IrCoCu4Al6 (P2/m)

This crystal was modelled from RuCoCu4Al6 (Pm; itself made from Al2Cu by substitution) by replacing Ru by Ir.

We optimised the atoms and lattice with plane-wave PBEsol in VASP, keeping the symmetry. For comparison we relaxed it with the machine-learned potential SevenNet-l3i5.

Computing times, on virtual CPUs of a shared server
Method | k-points | One run
PBEsol (VASP) | 5×7×7 | 2.1 min on 6 CPUs
SevenNet-l3i5 | n/a | 1.2 s on 1 CPU
One run is the wall time to compute the 12-atom cell from scratch, at fixed geometry with those k-points, plus any analysis of its bands, orbitals and charges, which differs between methods.

A machine-learned potential finds that this structure, once disturbed, distorts and gains at least 84 meV per atom. The density of states is a broadened average over interpolated bands, and can be 20% or more from the value at the Fermi level itself. The properties listed below are for a state with no moment on Co.

Method | Formation energy (eV/atom) | Volume per atom (Å³) | Density of states within 0.4 eV of E_F (states/eV per atom)
PBEsol | −0.280 | 13.53 | 0.35
SevenNet-l3i5 | −0.328 | 13.80 | n/a

It has no band gap in PBEsol.

At 0 K, SevenNet-l3i5 finds it unstable, with imaginary vibration at the zone centre (down to 66i cm⁻¹).

The crystal is monoclinic (P2/m). Its primitive cell in extended XYZ format, in Å:
12
Lattice="7.0451 0 0.0766 0 4.6982 0 0.0801 0 4.9063" pbc="T T T"
Al 2.736 0 4.283
Al 0.893 0 2.297
Al 1.775 2.349 0.837
Al 6.381 2.349 2.447
Al 4.293 2.349 4.21
Al 5.297 0 0.875
Co 1.815 2.349 3.29
Cu 0.149 1.168 4.627
Cu 0.149 3.53 4.627
Cu 3.48 3.53 1.953
Cu 3.48 1.168 1.953
Ir 5.337 0 3.328